Computed properties of Cs2K2HgSb2 (R-3m)

The starting structure is a calculated one from the Open Quantum Materials Database.

PBEsol: plane-wave DFT (VASP), gave the structure
HSE06: hybrid DFT (VASP), relaxed for itself
PET-MAD-S 1.6: machine-learned potential, relaxed for itself
r2SCAN: meta-GGA DFT (VASP), relaxed for itself

Computing times, on virtual CPUs of a shared Intel Xeon server
Method | k-points | One run
PBEsol (VASP) | 5×5×5 | 2 min on 1 CPU
r2SCAN (VASP) | 5×5×5 | 4.3 min on 1 CPU
DD-RSH-CAM (VASP) | 3×3×3 | 3.6 min on 8 CPUs
HSE06 (VASP) | 3×3×3 | 2.4 min on 16 CPUs
PET-MAD-S 1.6 | n/a | under 1 s on 1 CPU
One run is the wall time to compute the 7-atom cell from scratch, at fixed geometry with those k-points, plus any analysis of its bands, orbitals and charges, which differs between methods. One run of DD-RSH-CAM (VASP) leaves out the run for its permittivity. Semilocal runs correct the energies, forces and stresses of HSE06 (VASP) for a coarse k-mesh, and a single run's time leaves them out.

Spin-orbit coupling is left out of the properties listed below, though the crystal holds Hg and Sb. The HSE06 k-mesh is coarse, which can put its gap about 0.05 eV off.

The crystal is trigonal, R-3m (No. 166, hexagonal axes), with a = 6.105 Å, c = 31.592 Å. Its sites are K 6c (0, 0, 0.3821); Sb 6c (0, 0, 0.0839); Cs 6c (0, 0, 0.2050); Hg 3a (0, 0, 0).

Property | PBEsol | HSE06 | PET-MAD-S 1.6 | r2SCAN
Band gap (eV) | 0.78 | 1.30 | n/a | 1.08
Formation energy (eV/atom) | −0.439 | −0.512 | −0.580 | −0.572
Volume per atom (Å³) | 48.56 | 51.25 | 50.47 | 50.60
Bulk modulus (GPa) | 12 | n/a | n/a | 12
Harmonic-mean electron mass (m_e) | 0.277 | 0.281 | n/a | 0.300
Harmonic-mean hole mass (m_e) | 1.10 | 1.19 | n/a | 1.27
Shear modulus (GPa) | 4 | n/a | n/a | 4
Debye temperature from elasticity (K) | 96 | n/a | n/a | 90
Highest TO phonon at Γ (cm⁻¹) | 190 | n/a | 194 | 190

In PBEsol the gap is indirect; the valence edge is mainly Sb p. HLE16 in the program VASP disagrees on the harmonic-mean electron mass, giving 0.547 m_e. The hybrid DD-RSH-CAM in the program VASP disagrees on the band gap, giving 1.77 eV.

At 0 K, PBEsol finds no imaginary vibration at the zone centre, though PET-MAD-S 1.6 finds almost no stiffness against one strain.